Relaxed structures: Ga2AsSb

In Ga2AsSb, every Ga atom was replaced by Al or In. Each began in the structure of Ga2AsSb, and the atoms and the lattice relaxed within its symmetry.

Ga2AsSb (P-4m2), relaxed in SCAN (VASP):
{"group": "P-4m2", "cell": {"a": 4.179, "c": 5.887}, "sites": [["As", "1b", 0.5, 0.5, 0], ["Ga", "2g", 0, 0.5, 0.2332], ["Sb", "1d", 0, 0, 0.5]]}

Al2AsSb (P-4m2), relaxed in SCAN (VASP):
{"group": "P-4m2", "cell": {"a": 4.186, "c": 5.927}, "sites": [["Al", "2g", 0, 0.5, 0.2306], ["As", "1b", 0.5, 0.5, 0], ["Sb", "1d", 0, 0, 0.5]]}

In2AsSb (P-4m2), relaxed in SCAN (VASP):
{"group": "P-4m2", "cell": {"a": 4.451, "c": 6.33}, "sites": [["As", "1b", 0.5, 0.5, 0], ["In", "2g", 0, 0.5, 0.2337], ["Sb", "1d", 0, 0, 0.5]]}

Al2AsSb (P-4m2), held on the lattice of Ga2AsSb, relaxed in PBEsol (VASP):
{"group": "P-4m2", "cell": {"a": 4.167, "c": 5.889}, "sites": [["Al", "2g", 0, 0.5, 0.2304], ["As", "1b", 0.5, 0.5, 0], ["Sb", "1d", 0, 0, 0.5]]}

Al2AsSb (P-4m2), held on the lattice of Ga2AsSb, relaxed in LDA (ABINIT):
{"group": "P-4m2", "cell": {"a": 4.123, "c": 5.826}, "sites": [["Al", "2g", 0, 0.5, 0.2307], ["As", "1b", 0.5, 0.5, 0], ["Sb", "1d", 0, 0, 0.5]]}

Al2AsSb (P-4m2), held on the lattice of Ga2AsSb, relaxed in SCAN (VASP):
{"group": "P-4m2", "cell": {"a": 4.18, "c": 5.886}, "sites": [["Al", "2g", 0, 0.5, 0.2304], ["As", "1b", 0.5, 0.5, 0], ["Sb", "1d", 0, 0, 0.5]]}
